Ta2Re2S5Te3 (Cm)

This crystal was built from Ta2Mo2S5Te3 (Cm; itself made from MoS2 by substitution) by replacing Mo by Re.

We optimised the atoms and lattice with plane-wave PBE+D3(BJ), keeping the symmetry.

Computing times, on virtual CPUs of a shared Intel Xeon (Granite Rapids) server
Method | k-points | One run
PBE+D3(BJ) | 10×6×10 | 3.1 min on 6 CPUs
r2SCAN+D3(BJ)-ATM | 10×6×10 | 6.7 min on 8 CPUs
One run is the wall time to compute the 12-atom cell from scratch, at fixed geometry with those k-points, plus any analysis of its bands, orbitals and charges, which differs between methods.

The density of states is a broadened average over interpolated bands, and can be 20% or more from the value at the Fermi level itself. The formation energy's elemental references include the S8 molecule.

The crystal is monoclinic (Cm). Its primitive cell in POSCAR format:
Ta2Re2S5Te3
1.0
0 -3.3025 0
-1.2023 0 5.5636
-12.0891 1.6513 -5.2837
S Re Te Ta
5 2 3 2
Direct
0.817 0.5051 0.634
0.9337 0.6131 0.8675
0.3149 0.9903 0.6298
0.685 0.9961 0.3699
0.4354 0.0999 0.8709
0.3753 0.7213 0.7506
0.1275 0.7859 0.255
0.2031 0.5292 0.4062
0.0528 0.3878 0.1056
0.5521 0.8752 0.1042
0.6279 0.2775 0.2559
0.8753 0.2187 0.7505

Property | PBE+D3(BJ)
Formation energy (eV/atom) | −0.656
Volume per atom (Å³) | 20.26
Density of states within 0.4 eV of E_F (states/eV per atom) | 0.22

It has no band gap in PBE+D3(BJ).